Relaxed structures: K2BaPtO4

In K2BaPtO4, every K atom was replaced by Rb or Tl. Each began in the structure of K2BaPtO4, and the atoms and the lattice relaxed within its symmetry.

K2BaPtO4 (I-4m2), relaxed in OFR2 (VASP):
{"group": "I-4m2", "cell": {"a": 6.269, "c": 6.907}, "sites": [["Ba", "2b", 0, 0, 0.5], ["K", "2a", 0, 0, 0], ["K", "2d", 0, 0.5, 0.75], ["O", "8h", 0.2178, 0.2822, 0.25], ["Pt", "2c", 0, 0.5, 0.25]]}

Rb2BaPtO4 (I-4m2), relaxed in PBEsol (Quantum ESPRESSO):
{"group": "I-4m2", "cell": {"a": 6.42, "c": 7.061}, "sites": [["Ba", "2b", 0, 0, 0.5], ["O", "8h", 0.2117, 0.2883, 0.25], ["Pt", "2c", 0, 0.5, 0.25], ["Rb", "2a", 0, 0, 0], ["Rb", "2d", 0, 0.5, 0.75]]}

Rb2BaPtO4 (I-4m2), relaxed in OFR2 (VASP):
{"group": "I-4m2", "cell": {"a": 6.438, "c": 7.027}, "sites": [["Ba", "2b", 0, 0, 0.5], ["O", "8h", 0.2122, 0.2878, 0.25], ["Pt", "2c", 0, 0.5, 0.25], ["Rb", "2a", 0, 0, 0], ["Rb", "2d", 0, 0.5, 0.75]]}

Tl2BaPtO4 (I-4m2), unstable to distortion according to a learned potential, relaxed in PBEsol (Quantum ESPRESSO):
{"group": "I-4m2", "cell": {"a": 6.361, "c": 6.812}, "sites": [["Ba", "2b", 0, 0, 0.5], ["O", "8h", 0.2153, 0.2847, 0.25], ["Pt", "2c", 0, 0.5, 0.25], ["Tl", "2a", 0, 0, 0], ["Tl", "2d", 0, 0.5, 0.75]]}

Tl2BaPtO4 (I-4m2), unstable to distortion according to a learned potential, relaxed in OFR2 (VASP):
{"group": "I-4m2", "cell": {"a": 6.368, "c": 6.794}, "sites": [["Ba", "2b", 0, 0, 0.5], ["O", "8h", 0.2164, 0.2836, 0.25], ["Pt", "2c", 0, 0.5, 0.25], ["Tl", "2a", 0, 0, 0], ["Tl", "2d", 0, 0.5, 0.75]]}

Tl2BaPtO4 (I-4m2), held on the lattice of K2BaPtO4, relaxed in r2SCAN (VASP):
{"group": "I-4m2", "cell": {"a": 6.3, "c": 6.998}, "sites": [["Ba", "2b", 0, 0, 0.5], ["O", "8h", 0.2177, 0.2823, 0.25], ["Pt", "2c", 0, 0.5, 0.25], ["Tl", "2a", 0, 0, 0], ["Tl", "2d", 0, 0.5, 0.75]]}

Tl2BaPtO4 (I-4m2), held on the lattice of K2BaPtO4, relaxed in PBEsol (Quantum ESPRESSO):
{"group": "I-4m2", "cell": {"a": 6.253, "c": 6.956}, "sites": [["Ba", "2b", 0, 0, 0.5], ["O", "8h", 0.2184, 0.2816, 0.25], ["Pt", "2c", 0, 0.5, 0.25], ["Tl", "2a", 0, 0, 0], ["Tl", "2d", 0, 0.5, 0.75]]}

Tl2BaPtO4 (I-4m2), held on the lattice of K2BaPtO4, relaxed in OFR2 (VASP):
{"group": "I-4m2", "cell": {"a": 6.269, "c": 6.907}, "sites": [["Ba", "2b", 0, 0, 0.5], ["O", "8h", 0.2195, 0.2805, 0.25], ["Pt", "2c", 0, 0.5, 0.25], ["Tl", "2a", 0, 0, 0], ["Tl", "2d", 0, 0.5, 0.75]]}
